Relaxed structures: Co2Si

In Co2Si, the spins of the Co atoms were started parallel, alternating in sign from one plane of Co to the next, or absent. The atoms, the lattice and the sizes of the moments relaxed in each state.

Co2Si (Pnma), spins ferromagnetic, relaxed in PBE (VASP):
{"group": "Pnma", "cell": {"a": 4.879, "b": 3.712, "c": 7.035}, "sites": [["Co", "4c", 0.0364, 0.25, 0.7822], ["Co", "4c", 0.1735, 0.25, 0.4352], ["Si", "4c", 0.2026, 0.25, 0.1055]]}

Co2Si (Pnma), spins alternating (010) planes, relaxed in PBE (VASP):
{"group": "Pnma", "cell": {"a": 4.869, "b": 3.701, "c": 7.053}, "sites": [["Co", "4c", 0.0387, 0.25, 0.2175], ["Co", "4c", 0.1726, 0.25, 0.5649], ["Si", "4c", 0.2014, 0.25, 0.894]]}

Co2Si (Pnma), no spin, relaxed in PBE (VASP):
{"group": "Pnma", "cell": {"a": 4.869, "b": 3.701, "c": 7.053}, "sites": [["Co", "4c", 0.0387, 0.25, 0.7825], ["Co", "4c", 0.1726, 0.25, 0.4351], ["Si", "4c", 0.2014, 0.25, 0.106]]}
